Relaxed structures from a DFT study of Sb on Ge's site in GeTe (R3m)

They can include metastable forms and reference structures, such as a clean host or a free molecule. Learned potentials proposed many of the starting structures, and made any amorphous part.

A periodic cell (Ge24SbTe25, charge +1), relaxed in r2SCAN+rVV10:
50
Lattice="0 0 -10.8076 10.4285 6.0209 -3.6025 0 -12.0418 -3.6025" pbc="T T T"
Ge 8.332 -4.818 -14.447
Ge 10.418 -1.185 -14.428
Te 2.103 -6.016 -12.963
Te 6.281 -6.014 -12.957
Te 4.183 -2.399 -12.963
Te 6.279 1.211 -12.956
Te 0.022 -9.546 -12.904
Te 8.368 -2.395 -12.948
Te 8.309 4.792 -12.925
Ge 4.153 -7.238 -10.865
Ge 8.31 -7.238 -10.884
Ge 2.071 -3.642 -10.87
Ge 6.191 -3.6 -10.895
Ge 10.408 -3.622 -10.878
Ge 4.175 -0.012 -10.869
Ge 8.328 -0.012 -10.861
Ge 6.215 3.582 -10.838
Ge 10.423 3.598 -10.841
Te 4.189 -4.809 -9.363
Te 8.326 -4.791 -9.395
Te 6.277 -1.197 -9.355
Te 2.108 -8.421 -9.346
Te 0.019 -4.79 -9.341
Te 2.174 -1.241 -9.301
Te 4.189 2.411 -9.348
Te 8.364 2.418 -9.35
Ge 2.068 -6.031 -7.258
Ge 6.215 -6.026 -7.27
Ge 8.311 -2.417 -7.264
Ge 10.408 1.144 -7.292
Ge 6.244 1.188 -7.257
Ge 4.188 -2.435 -7.228
Ge 2.07 1.196 -7.237
Te 0.023 -7.221 -5.756
Te 4.191 -7.213 -5.752
Te 8.37 0.003 -5.758
Te 6.271 3.618 -5.752
Te 2.116 -3.603 -5.746
Te 6.296 -3.619 -5.734
Te 0.024 0.007 -5.736
Te 4.196 0.004 -5.744
Ge 2.085 -8.43 -3.664
Ge 4.151 -4.834 -3.661
Ge 2.058 -1.208 -3.674
Ge 6.234 -1.219 -3.655
Ge 4.19 2.416 -3.677
Ge 8.319 2.37 -3.671
Sb 10.415 6.013 -3.677
Te 0.013 -2.439 -2.191
Te 2.131 1.227 -2.166

A periodic cell (Ge24SbTe25, charge -1), relaxed in r2SCAN+rVV10:
50
Lattice="0 0 -10.8076 10.4285 6.0209 -3.6025 0 -12.0418 -3.6025" pbc="T T T"
Te 10.423 -3.581 -16.502
Ge 8.32 -4.865 -14.467
Ge 10.424 -1.203 -14.458
Te 2.113 -6.019 -12.971
Te 4.191 -2.383 -12.966
Te 8.377 -2.39 -12.956
Te 6.27 1.227 -12.962
Te 6.242 -6.044 -12.909
Te 8.203 4.736 -12.713
Ge 6.265 3.618 -10.962
Ge 4.197 -7.259 -10.93
Ge 2.071 -3.629 -10.88
Ge 6.201 -3.608 -10.915
Ge 4.135 0.017 -10.859
Ge 8.317 0.002 -10.89
Ge 10.378 3.62 -10.865
Te 4.203 -4.813 -9.368
Te 8.371 -4.784 -9.401
Te 6.271 -1.177 -9.366
Te 0.001 -12.04 -9.311
Te 2.112 -8.427 -9.321
Te 0.021 -4.785 -9.343
Te 2.113 -1.228 -9.297
Te 8.314 2.409 -9.309
Te 4.131 2.383 -9.243
Ge 0.056 -9.644 -7.368
Ge 4.17 -9.632 -7.389
Ge 8.351 4.822 -7.352
Ge 6.281 -6.059 -7.26
Ge 2.081 -6.039 -7.269
Ge 4.171 -2.416 -7.257
Ge 8.322 -2.416 -7.275
Ge 2.155 1.243 -7.339
Ge 6.247 1.239 -7.325
Ge 10.403 1.151 -7.314
Te 0.032 -7.219 -5.761
Te 4.196 -7.221 -5.753
Te 2.119 -3.593 -5.753
Te 8.364 0.026 -5.761
Te 6.293 -3.613 -5.74
Te 4.189 0.021 -5.718
Te 6.262 3.616 -5.729
Ge 2.104 -1.15 -3.768
Sb 10.397 5.998 -3.843
Ge 2.083 -8.471 -3.652
Ge 4.158 -4.84 -3.684
Ge 6.237 -1.204 -3.666
Ge 8.326 2.446 -3.658
Te 0.042 -2.4 -2.2
Te 2.123 1.225 -2.162

A periodic cell (Ge24SbTe25, atomic moments summing to 0.5 μB), relaxed in r2SCAN+rVV10:
50
Lattice="0 0 -10.8076 10.4285 6.0209 -3.6025 0 -12.0418 -3.6025" pbc="T T T"
Ge 8.322 -4.855 -14.45
Ge 10.412 -1.198 -14.434
Te 2.106 -6.027 -12.959
Te 4.187 -2.403 -12.958
Te 6.269 1.204 -12.96
Te 0.004 -9.578 -12.896
Te 6.257 -6.037 -12.926
Te 8.366 -2.403 -12.944
Te 8.242 4.748 -12.794
Ge 4.179 -7.253 -10.891
Ge 2.072 -3.649 -10.868
Ge 6.193 -3.608 -10.896
Ge 8.322 -0.018 -10.865
Ge 6.268 3.61 -10.912
Ge 4.154 0.005 -10.846
Ge 10.391 3.61 -10.848
Te 4.194 -4.821 -9.356
Te 8.345 -4.794 -9.396
Te 6.271 -1.198 -9.353
Te 2.106 -8.429 -9.331
Te 0.017 -4.801 -9.334
Te 2.145 -1.245 -9.295
Te 4.157 2.39 -9.288
Te 8.337 2.404 -9.324
Ge 0.017 -9.645 -7.312
Ge 2.071 -6.04 -7.259
Ge 8.31 -2.418 -7.264
Ge 10.405 1.138 -7.293
Ge 2.118 1.213 -7.284
Ge 6.247 1.211 -7.29
Ge 8.331 4.802 -7.311
Ge 6.244 -6.056 -7.242
Ge 4.177 -2.432 -7.232
Te 0.024 -7.228 -5.751
Te 4.189 -7.23 -5.754
Te 8.36 0.007 -5.754
Te 2.112 -3.608 -5.743
Te 6.287 -3.625 -5.731
Te 0.012 0.001 -5.723
Te 4.195 0.002 -5.727
Te 6.27 3.608 -5.739
Ge 4.151 -4.839 -3.664
Ge 2.087 -1.19 -3.713
Ge 6.234 -1.223 -3.656
Ge 4.189 2.412 -3.745
Ge 2.087 -8.46 -3.642
Ge 8.315 2.4 -3.639
Te 0.03 -2.428 -2.192
Te 2.133 1.221 -2.163
Sb 0.009 -0.003 -0.175

A periodic cell (Ge49SbTe50, charge +1), relaxed in r2SCAN+rVV10:
100
Lattice="10.4285 -6.0209 -7.205 0 12.0418 -7.205 10.4285 6.0209 7.205" pbc="T T T"
Ge 10.432 3.55 -10.845
Ge 8.344 7.182 -10.826
Ge 12.519 7.183 -10.828
Te 10.427 -1.144 -9.37
Te 8.342 2.463 -9.373
Te 12.507 2.462 -9.372
Te 6.254 6.068 -9.37
Te 10.428 6.072 -9.367
Te 14.594 6.071 -9.369
Te 4.169 9.686 -9.374
Te 8.34 9.698 -9.363
Te 12.509 9.696 -9.363
Te 16.68 9.686 -9.373
Ge 10.429 1.152 -7.243
Ge 8.346 4.758 -7.236
Ge 12.515 4.759 -7.235
Ge 6.261 8.366 -7.243
Ge 10.429 8.35 -7.248
Ge 14.6 8.366 -7.244
Ge 8.352 11.988 -7.243
Ge 12.507 11.987 -7.241
Te 8.338 0.063 -5.763
Te 12.514 0.061 -5.763
Te 6.255 3.662 -5.761
Te 10.426 3.661 -5.765
Te 14.594 3.662 -5.762
Te 4.173 7.271 -5.769
Te 8.339 7.27 -5.765
Te 12.511 7.27 -5.765
Te 16.678 7.269 -5.769
Te 6.267 10.889 -5.77
Te 10.423 10.882 -5.769
Te 14.585 10.891 -5.772
Te 10.426 -3.466 -5.701
Te 2.184 10.855 -5.731
Te 18.664 10.854 -5.732
Ge 10.431 13.125 -3.671
Ge 6.257 -1.256 -3.641
Ge 14.602 -1.256 -3.639
Ge 10.43 -1.223 -3.601
Ge 4.209 2.377 -3.645
Ge 8.352 2.368 -3.633
Ge 12.507 2.367 -3.631
Ge 16.649 2.378 -3.646
Ge 2.09 5.966 -3.642
Ge 6.264 5.962 -3.634
Ge 10.43 5.963 -3.638
Ge 14.595 5.964 -3.635
Ge 18.773 5.965 -3.641
Ge 4.185 9.563 -3.612
Ge 8.346 9.559 -3.638
Ge 12.517 9.559 -3.641
Ge 16.677 9.564 -3.616
Ge 6.256 13.188 -3.641
Ge 14.603 13.188 -3.642
Te 2.101 1.275 -2.181
Te 6.261 1.264 -2.167
Te 14.588 1.265 -2.166
Te 18.747 1.275 -2.184
Te 4.169 4.875 -2.164
Te 8.34 4.869 -2.163
Te 12.509 4.871 -2.164
Te 16.68 4.876 -2.163
Te 6.259 8.47 -2.163
Te 10.426 8.474 -2.166
Te 14.592 8.473 -2.165
Te 8.34 12.082 -2.17
Te 12.514 12.079 -2.172
Te 10.426 15.663 -2.215
Te 10.424 1.278 -2.146
Ge 4.232 -0.032 -0.057
Ge 16.629 -0.034 -0.058
Ge 8.329 14.351 -0.059
Ge 12.531 14.35 -0.059
Ge 2.109 3.591 -0.032
Ge 6.263 3.567 -0.033
Ge 10.431 3.573 -0.024
Ge 14.596 3.568 -0.033
Ge 18.752 3.59 -0.032
Ge 4.171 7.174 -0.035
Ge 8.346 7.175 -0.03
Ge 12.518 7.175 -0.033
Ge 16.689 7.175 -0.034
Ge 6.257 10.78 -0.031
Ge 10.433 10.773 -0.038
Ge 14.603 10.78 -0.029
Sb 10.426 18.007 -0.038
Te 4.175 2.47 1.44
Te 8.343 2.467 1.442
Te 12.51 2.466 1.442
Te 16.673 2.467 1.44
Te 6.25 6.078 1.437
Te 10.428 6.084 1.442
Te 14.599 6.08 1.437
Te 8.341 9.688 1.44
Te 12.514 9.683 1.44
Te 10.424 13.294 1.425
Ge 8.329 4.76 3.543
Ge 12.532 4.76 3.542
Ge 10.43 8.392 3.556

A periodic cell (Ge49SbTe50, charge -1), relaxed in r2SCAN+rVV10:
100
Lattice="10.4285 -6.0209 -7.205 0 12.0418 -7.205 10.4285 6.0209 7.205" pbc="T T T"
Ge 10.4 3.536 -10.831
Ge 8.318 7.114 -10.835
Ge 12.497 7.162 -10.837
Te 10.426 -1.148 -9.373
Te 8.292 2.458 -9.356
Te 12.514 2.467 -9.365
Te 14.592 6.084 -9.38
Te 4.172 9.697 -9.392
Te 12.498 9.686 -9.364
Te 16.709 9.704 -9.375
Te 6.213 6.045 -9.313
Te 10.399 6.054 -9.349
Te 8.341 9.687 -9.35
Ge 10.443 1.135 -7.256
Ge 8.318 4.729 -7.26
Ge 14.626 8.384 -7.26
Ge 4.183 11.979 -7.251
Ge 8.348 11.983 -7.264
Ge 12.519 11.984 -7.251
Ge 12.52 4.76 -7.234
Ge 10.431 8.344 -7.236
Ge 6.259 8.369 -7.246
Ge 16.753 11.944 -7.185
Te 12.506 0.046 -5.766
Te 8.341 0.061 -5.785
Te 6.221 3.643 -5.753
Te 10.421 3.669 -5.779
Te 14.602 3.673 -5.758
Te 4.163 7.279 -5.771
Te 8.331 7.269 -5.765
Te 12.524 7.28 -5.771
Te 16.69 7.293 -5.769
Te 2.087 10.877 -5.779
Te 6.252 10.897 -5.766
Te 10.42 10.888 -5.769
Te 14.594 10.898 -5.771
Te 10.386 -3.54 -5.712
Te 18.589 10.779 -5.485
Ge 4.151 2.332 -3.751
Ge 8.345 9.575 -3.652
Ge 16.707 9.596 -3.735
Ge 10.439 13.13 -3.68
Ge 6.281 -1.262 -3.635
Ge 14.62 -1.272 -3.628
Ge 10.422 -1.249 -3.625
Ge 8.34 2.346 -3.635
Ge 12.527 2.357 -3.642
Ge 16.67 2.361 -3.648
Ge 2.092 5.968 -3.635
Ge 6.235 5.955 -3.625
Ge 10.43 5.964 -3.648
Ge 14.603 5.998 -3.617
Ge 18.777 5.969 -3.637
Ge 12.552 9.534 -3.589
Ge 4.182 9.563 -3.647
Ge 6.27 13.209 -3.639
Ge 14.611 13.177 -3.63
Te 2.093 1.25 -2.173
Te 6.233 1.267 -2.196
Te 14.594 1.262 -2.158
Te 18.796 1.292 -2.209
Te 4.151 4.853 -2.161
Te 8.332 4.867 -2.166
Te 12.509 4.874 -2.163
Te 16.679 4.873 -2.165
Te 6.247 8.482 -2.166
Te 10.407 8.479 -2.161
Te 8.343 12.104 -2.159
Te 12.505 12.084 -2.173
Te 10.464 15.703 -2.236
Te 10.425 1.269 -2.15
Te 14.542 8.443 -2.03
Ge 4.168 7.162 -0.052
Ge 12.613 7.224 -0.115
Ge 16.687 7.186 -0.073
Ge 14.628 10.749 -0.09
Ge 12.526 14.377 -0.05
Ge 2.064 3.543 -0.022
Ge 6.244 3.552 -0.045
Ge 10.438 3.59 -0.019
Ge 14.616 3.552 -0.038
Ge 18.763 3.566 -0.029
Ge 8.368 7.157 -0.01
Ge 6.27 10.79 -0.041
Ge 10.45 10.769 -0.03
Ge 8.364 14.453 -0.026
Te 4.151 2.452 1.441
Te 8.334 2.478 1.431
Te 12.514 2.47 1.438
Te 16.682 2.457 1.448
Te 6.237 6.069 1.437
Te 8.338 9.694 1.433
Te 10.428 13.305 1.432
Te 10.433 6.089 1.462
Te 14.597 6.086 1.451
Te 12.516 9.682 1.461
Ge 8.4 4.797 3.501
Ge 12.575 4.817 3.475
Ge 10.513 8.376 3.479
Sb 10.37 5.935 6.981

A periodic cell (Ge49SbTe50, atomic moments summing to 0.5 μB), relaxed in r2SCAN+rVV10:
100
Lattice="10.4285 -6.0209 -7.205 0 12.0418 -7.205 10.4285 6.0209 7.205" pbc="T T T"
Ge 10.414 3.542 -10.823
Ge 8.329 7.147 -10.82
Ge 12.506 7.171 -10.821
Te 10.427 -1.145 -9.353
Te 12.51 2.462 -9.354
Te 14.593 6.08 -9.359
Te 4.172 9.689 -9.365
Te 16.692 9.696 -9.356
Te 8.319 2.46 -9.349
Te 6.236 6.06 -9.327
Te 10.411 6.067 -9.344
Te 8.337 9.698 -9.339
Te 12.5 9.695 -9.346
Ge 10.434 1.144 -7.228
Ge 8.336 4.748 -7.245
Ge 12.512 4.755 -7.219
Ge 10.426 8.347 -7.227
Ge 6.26 8.368 -7.23
Ge 14.601 8.372 -7.232
Ge 4.206 11.994 -7.239
Ge 8.354 11.986 -7.237
Ge 12.509 11.988 -7.23
Ge 16.684 11.962 -7.182
Te 8.332 0.067 -5.756
Te 10.419 3.666 -5.758
Te 4.165 7.274 -5.759
Te 8.332 7.271 -5.753
Te 12.511 7.274 -5.752
Te 16.675 7.278 -5.752
Te 6.262 10.896 -5.754
Te 10.42 10.888 -5.753
Te 10.408 -3.5 -5.696
Te 12.51 0.056 -5.747
Te 6.245 3.657 -5.748
Te 14.597 3.668 -5.745
Te 2.132 10.871 -5.744
Te 14.574 10.888 -5.749
Te 18.632 10.821 -5.576
Ge 4.199 2.362 -3.705
Ge 16.725 9.598 -3.683
Ge 10.433 13.131 -3.665
Ge 6.267 -1.263 -3.626
Ge 14.609 -1.263 -3.618
Ge 10.422 -1.23 -3.597
Ge 8.342 2.354 -3.617
Ge 12.515 2.36 -3.62
Ge 16.653 2.367 -3.628
Ge 2.088 5.963 -3.625
Ge 6.25 5.961 -3.612
Ge 10.425 5.965 -3.622
Ge 14.592 5.986 -3.597
Ge 18.778 5.959 -3.623
Ge 12.532 9.54 -3.589
Ge 4.181 9.562 -3.616
Ge 8.342 9.57 -3.631
Ge 6.264 13.2 -3.626
Ge 14.607 13.183 -3.62
Te 2.113 1.275 -2.166
Te 6.246 1.267 -2.167
Te 18.767 1.284 -2.175
Te 4.16 4.864 -2.15
Te 12.508 12.085 -2.156
Te 10.445 15.692 -2.21
Te 10.421 1.275 -2.131
Te 14.585 1.266 -2.143
Te 8.331 4.872 -2.142
Te 12.503 4.873 -2.143
Te 16.678 4.874 -2.148
Te 6.248 8.48 -2.147
Te 10.408 8.478 -2.142
Te 14.565 8.462 -2.081
Te 8.339 12.096 -2.15
Ge 12.568 7.202 -0.061
Ge 2.092 3.57 -0.008
Ge 6.254 3.556 -0.026
Ge 10.433 3.581 0.001
Ge 14.606 3.556 -0.02
Ge 18.754 3.578 -0.013
Ge 4.169 7.166 -0.025
Ge 8.356 7.16 -0.003
Ge 16.686 7.185 -0.042
Ge 6.262 10.781 -0.016
Ge 10.435 10.775 -0.016
Ge 14.619 10.756 -0.046
Ge 8.331 14.403 -0.007
Ge 12.526 14.363 -0.045
Te 8.338 9.691 1.45
Te 10.424 13.303 1.447
Te 4.167 2.463 1.46
Te 8.334 2.474 1.454
Te 12.513 2.473 1.458
Te 16.676 2.464 1.463
Te 6.241 6.072 1.451
Te 10.434 6.089 1.461
Te 14.597 6.085 1.458
Te 12.51 9.688 1.464
Ge 8.357 4.774 3.547
Ge 12.557 4.788 3.531
Ge 10.468 8.385 3.548
Sb 10.442 5.979 7.076

A periodic cell (Ge49SbTe50, charge +1), relaxed in r2SCAN+rVV10:
100
Lattice="10.4285 -6.0209 -7.205 0 12.0418 -7.205 10.4285 6.0209 7.205" pbc="T T T"
Ge 10.427 3.605 -10.828
Ge 8.337 7.228 -10.828
Ge 12.516 7.229 -10.828
Te 10.427 -1.201 -9.381
Te 8.341 2.409 -9.372
Te 12.515 2.409 -9.371
Te 6.255 6.02 -9.372
Te 10.427 6.023 -9.373
Te 14.601 6.021 -9.373
Te 4.174 9.634 -9.38
Te 8.343 9.638 -9.37
Te 12.513 9.639 -9.37
Te 16.682 9.633 -9.38
Ge 10.427 1.199 -7.239
Ge 8.348 4.815 -7.234
Ge 12.508 4.816 -7.235
Ge 6.259 8.425 -7.238
Ge 10.429 8.418 -7.232
Ge 14.597 8.425 -7.239
Te 8.335 0.01 -5.773
Te 12.519 0.011 -5.773
Te 6.257 3.612 -5.771
Te 10.428 3.611 -5.773
Te 14.599 3.613 -5.772
Te 4.176 7.218 -5.775
Te 8.343 7.224 -5.77
Te 12.515 7.224 -5.77
Te 16.679 7.218 -5.775
Te 6.269 10.838 -5.775
Te 10.43 10.838 -5.769
Te 14.587 10.838 -5.774
Te 10.428 -3.518 -5.731
Te 2.165 10.793 -5.731
Te 18.69 10.792 -5.732
Ge 10.426 13.194 -3.652
Ge 6.257 -1.206 -3.635
Ge 10.428 -1.184 -3.602
Ge 14.599 -1.205 -3.635
Ge 4.211 2.43 -3.649
Ge 8.35 2.42 -3.627
Ge 12.505 2.42 -3.628
Ge 16.645 2.43 -3.649
Ge 2.085 6.019 -3.636
Ge 6.267 6.018 -3.63
Ge 10.428 6.015 -3.628
Ge 14.588 6.017 -3.63
Ge 18.77 6.02 -3.637
Ge 4.186 9.623 -3.604
Ge 8.348 9.615 -3.631
Ge 12.506 9.615 -3.63
Ge 16.668 9.623 -3.604
Ge 6.255 13.243 -3.637
Ge 14.6 13.244 -3.636
Te 2.11 1.222 -2.202
Te 6.263 1.208 -2.173
Te 10.428 1.221 -2.16
Te 14.592 1.21 -2.174
Te 18.746 1.221 -2.202
Te 4.175 4.822 -2.174
Te 8.344 4.82 -2.164
Te 12.512 4.819 -2.163
Te 16.681 4.822 -2.173
Te 6.269 8.42 -2.163
Te 10.428 8.422 -2.164
Te 14.586 8.419 -2.164
Te 8.339 12.031 -2.174
Te 12.515 12.031 -2.175
Te 10.428 15.625 -2.205
Ge 4.214 0.011 -0.043
Ge 8.348 -0.001 -0.025
Ge 12.509 0 -0.026
Ge 16.64 0.011 -0.043
Ge 2.117 3.641 -0.042
Ge 6.259 3.615 -0.031
Ge 10.427 3.614 -0.022
Ge 14.596 3.615 -0.03
Ge 18.738 3.641 -0.042
Ge 4.173 7.226 -0.027
Ge 8.345 7.223 -0.022
Ge 12.51 7.223 -0.022
Ge 16.68 7.226 -0.027
Ge 6.255 10.831 -0.027
Ge 10.427 10.83 -0.032
Ge 14.602 10.831 -0.027
Ge 8.332 14.405 -0.047
Ge 12.524 14.406 -0.047
Te 4.179 2.414 1.432
Te 8.34 2.416 1.436
Te 12.515 2.416 1.436
Te 16.677 2.414 1.433
Te 6.259 6.023 1.435
Te 10.427 6.023 1.436
Te 14.597 6.022 1.434
Te 8.345 9.633 1.434
Te 12.51 9.635 1.434
Te 10.429 13.24 1.429
Ge 8.329 4.809 3.559
Ge 12.525 4.809 3.558
Ge 10.427 8.44 3.556
Sb 10.428 6.017 7.158

A periodic cell (Ge24SbTe25, charge +1), relaxed in HSE06:
50
Lattice="0 0 -10.8076 10.4285 6.0209 -3.6025 0 -12.0418 -3.6025" pbc="T T T"
Ge 8.325 -4.822 -14.435
Ge 10.42 -1.192 -14.426
Te 2.108 -6.019 -12.969
Te 6.273 -6.016 -12.96
Te 4.189 -2.402 -12.962
Te 8.364 -2.393 -12.954
Te 6.283 1.206 -12.964
Te 0.017 -9.551 -12.914
Te 8.315 4.796 -12.938
Ge 4.156 -7.236 -10.856
Ge 2.07 -3.647 -10.868
Ge 6.194 -3.604 -10.885
Ge 10.412 -3.62 -10.875
Ge 4.182 -0.006 -10.867
Ge 8.331 -0.014 -10.857
Ge 6.226 3.589 -10.838
Ge 10.419 3.595 -10.834
Te 2.109 -8.418 -9.351
Te 4.183 -4.81 -9.364
Te 8.336 -4.798 -9.395
Te 6.276 -1.196 -9.366
Te 4.191 2.416 -9.356
Te 8.361 2.413 -9.357
Te 0.016 -4.797 -9.35
Te 2.168 -1.238 -9.315
Ge 2.064 -6.033 -7.251
Ge 6.217 -6.022 -7.268
Ge 8.31 -2.411 -7.266
Ge 10.407 1.144 -7.279
Ge 6.244 1.192 -7.252
Ge 8.31 4.798 -7.277
Ge 4.181 -2.425 -7.224
Ge 2.075 1.195 -7.226
Te 0.018 -7.218 -5.76
Te 4.189 -7.211 -5.76
Te 2.114 -3.606 -5.751
Te 8.359 -0.002 -5.76
Te 6.268 3.616 -5.758
Te 6.288 -3.613 -5.746
Te 0.022 0.006 -5.738
Te 4.199 0.006 -5.748
Ge 2.09 -8.425 -3.662
Ge 4.153 -4.826 -3.653
Ge 2.071 -1.215 -3.67
Ge 4.192 2.416 -3.666
Ge 8.323 2.368 -3.668
Sb 10.415 6.012 -3.66
Ge 6.234 -1.22 -3.648
Te 0.015 -2.426 -2.189
Te 2.119 1.219 -2.171

A periodic cell (Ge24SbTe25, net moment 1 μB), relaxed in HSE06:
50
Lattice="0 0 -10.8076 10.4285 6.0209 -3.6025 0 -12.0418 -3.6025" pbc="T T T"
Te 10.425 -3.573 -16.518
Ge 8.324 -4.859 -14.439
Ge 10.417 -1.207 -14.431
Te 2.104 -6.028 -12.964
Te 4.187 -2.403 -12.961
Te 8.364 -2.405 -12.953
Te 6.268 1.2 -12.967
Te 6.256 -6.038 -12.937
Te 8.242 4.747 -12.795
Ge 4.18 -7.252 -10.884
Ge 2.073 -3.651 -10.863
Ge 6.2 -3.612 -10.885
Ge 8.325 -0.018 -10.861
Ge 6.285 3.62 -10.919
Ge 4.152 0.004 -10.83
Ge 10.388 3.606 -10.837
Te 4.192 -4.824 -9.363
Te 8.364 -4.801 -9.4
Te 6.271 -1.2 -9.361
Te 2.112 -8.43 -9.338
Te 0.013 -4.803 -9.343
Te 2.123 -1.241 -9.313
Te 4.156 2.391 -9.294
Te 8.337 2.403 -9.331
Ge 0.02 -9.647 -7.308
Ge 2.067 -6.036 -7.252
Ge 8.313 -2.416 -7.262
Ge 10.41 1.144 -7.282
Ge 2.122 1.219 -7.285
Ge 6.247 1.215 -7.28
Ge 8.335 4.805 -7.306
Ge 6.245 -6.057 -7.226
Ge 4.172 -2.431 -7.228
Te 0.021 -7.226 -5.758
Te 4.18 -7.23 -5.763
Te 8.36 0.003 -5.761
Te 2.107 -3.606 -5.749
Te 6.286 -3.621 -5.74
Te 0.016 -0.004 -5.734
Te 4.191 0.007 -5.738
Te 6.266 3.611 -5.749
Ge 4.151 -4.834 -3.657
Ge 2.091 -1.192 -3.707
Ge 6.238 -1.223 -3.65
Ge 4.187 2.408 -3.73
Ge 2.084 -8.461 -3.626
Ge 8.31 2.402 -3.627
Te 0.033 -2.411 -2.195
Te 2.126 1.217 -2.167
Sb 0.009 0.001 -0.154

A periodic cell (Ge24SbTe25, charge -1), relaxed in HSE06:
50
Lattice="0 0 -10.8076 10.4285 6.0209 -3.6025 0 -12.0418 -3.6025" pbc="T T T"
Te 10.407 -3.594 -16.54
Ge 8.321 -4.867 -14.431
Ge 10.422 -1.204 -14.449
Te 2.1 -6.024 -12.976
Te 4.196 -2.385 -12.983
Te 8.374 -2.394 -12.962
Te 6.282 1.225 -12.99
Te 6.238 -6.049 -12.928
Te 8.157 4.71 -12.67
Ge 6.27 3.619 -10.961
Ge 4.2 -7.253 -10.91
Ge 2.079 -3.635 -10.871
Ge 6.208 -3.6 -10.906
Ge 8.322 -0.005 -10.871
Ge 4.129 0.014 -10.821
Ge 10.374 3.615 -10.828
Te 0.015 -4.792 -9.356
Te 4.207 -4.809 -9.378
Te 8.398 -4.771 -9.438
Te 6.262 -1.189 -9.372
Te 2.114 -8.425 -9.345
Te 2.09 -1.228 -9.335
Te 8.309 2.405 -9.324
Te 10.424 6.019 -9.326
Te 4.095 2.365 -9.221
Ge 0.071 -9.635 -7.358
Ge 2.083 -6.02 -7.262
Ge 8.32 -2.406 -7.269
Ge 6.248 1.242 -7.309
Ge 10.416 1.157 -7.304
Ge 2.176 1.257 -7.344
Ge 8.375 4.835 -7.336
Ge 6.298 -6.062 -7.23
Ge 4.17 -2.416 -7.244
Te 2.123 -10.814 -5.787
Te 0.035 -7.214 -5.775
Te 4.199 -7.216 -5.788
Te 2.115 -3.591 -5.756
Te 6.288 -3.612 -5.752
Te 8.369 0.026 -5.779
Te 6.266 3.616 -5.763
Te 4.191 0.024 -5.745
Ge 2.118 -1.142 -3.756
Ge 4.158 2.399 -3.765
Sb 10.351 5.975 -3.843
Ge 4.158 -4.836 -3.668
Ge 6.259 -1.206 -3.659
Ge 2.076 -8.477 -3.617
Ge 8.329 2.463 -3.628
Te 0.065 -2.383 -2.232

A periodic cell (Ge24SbTe25, charge +1), relaxed in DD-RSH-CAM:
50
Lattice="0 0 -10.8076 10.4285 6.0209 -3.6025 0 -12.0418 -3.6025" pbc="T T T"
Ge 8.33 -4.818 -14.451
Ge 10.418 -1.184 -14.438
Te 2.102 -6.014 -12.956
Te 4.182 -2.399 -12.955
Te 6.276 1.207 -12.951
Te 0.022 -9.549 -12.899
Te 6.277 -6.017 -12.949
Te 8.37 -2.395 -12.941
Te 8.305 4.791 -12.92
Ge 4.155 -7.234 -10.87
Ge 8.313 -7.239 -10.89
Ge 2.071 -3.64 -10.876
Ge 6.191 -3.601 -10.903
Ge 10.411 -3.622 -10.888
Ge 4.175 -0.01 -10.878
Ge 8.33 -0.013 -10.868
Ge 6.214 3.583 -10.845
Ge 10.425 3.599 -10.846
Te 4.186 -4.807 -9.354
Te 8.326 -4.789 -9.389
Te 6.275 -1.198 -9.353
Te 2.107 -8.42 -9.342
Te 0.018 -4.792 -9.335
Te 2.176 -1.241 -9.296
Te 4.188 2.408 -9.341
Te 8.36 2.417 -9.346
Ge 2.068 -6.032 -7.264
Ge 6.214 -6.024 -7.277
Ge 8.312 -2.411 -7.269
Ge 10.406 1.141 -7.298
Ge 6.246 1.188 -7.264
Ge 4.189 -2.431 -7.234
Ge 2.073 1.195 -7.242
Te 0.021 -7.225 -5.749
Te 4.189 -7.214 -5.744
Te 2.117 -3.606 -5.738
Te 6.293 -3.618 -5.73
Te 0.022 0.008 -5.729
Te 4.196 0.004 -5.736
Te 8.366 0.004 -5.747
Te 6.271 3.616 -5.746
Ge 2.09 -8.428 -3.667
Ge 4.154 -4.831 -3.664
Ge 2.062 -1.209 -3.681
Ge 6.237 -1.22 -3.66
Ge 4.193 2.419 -3.683
Ge 8.319 2.369 -3.674
Sb 10.418 6.012 -3.687
Te 0.016 -2.443 -2.186
Te 2.129 1.226 -2.163

A periodic cell (Ge24SbTe25, net moment 1 μB), relaxed in DD-RSH-CAM:
50
Lattice="0 0 -10.8076 10.4285 6.0209 -3.6025 0 -12.0418 -3.6025" pbc="T T T"
Te 10.424 -3.567 -16.494
Ge 8.324 -4.859 -14.454
Ge 10.418 -1.203 -14.443
Te 2.104 -6.028 -12.95
Te 6.267 1.2 -12.95
Te 6.256 -6.04 -12.922
Te 4.184 -2.401 -12.948
Te 8.364 -2.405 -12.939
Te 8.261 4.758 -12.797
Ge 4.18 -7.25 -10.899
Ge 2.073 -3.649 -10.876
Ge 6.196 -3.611 -10.902
Ge 8.326 -0.018 -10.876
Ge 6.282 3.618 -10.933
Ge 10.388 3.606 -10.852
Ge 4.151 0.002 -10.846
Te 8.356 -4.797 -9.389
Te 2.112 -8.431 -9.322
Te 0.013 -4.798 -9.328
Te 4.191 -4.824 -9.347
Te 2.128 -1.245 -9.289
Te 6.272 -1.2 -9.347
Te 4.163 2.395 -9.284
Te 8.335 2.404 -9.317
Ge 0.019 -9.647 -7.324
Ge 2.066 -6.037 -7.266
Ge 8.315 -2.417 -7.276
Ge 10.408 1.14 -7.299
Ge 2.122 1.219 -7.301
Ge 6.248 1.214 -7.295
Ge 8.336 4.805 -7.321
Ge 6.245 -6.056 -7.245
Ge 4.175 -2.432 -7.24
Te 0.02 -7.23 -5.744
Te 4.18 -7.23 -5.746
Te 2.107 -3.607 -5.736
Te 6.29 -3.623 -5.725
Te 0.016 -0.003 -5.719
Te 4.19 0.007 -5.722
Te 8.359 0.002 -5.745
Te 6.264 3.61 -5.733
Ge 4.151 -4.833 -3.672
Ge 2.09 -1.192 -3.723
Ge 6.236 -1.222 -3.665
Ge 4.189 2.409 -3.742
Ge 2.081 -8.462 -3.642
Ge 8.312 2.401 -3.645
Te 0.032 -2.42 -2.183
Te 2.122 1.214 -2.148
Sb 0.002 -0.004 -0.163
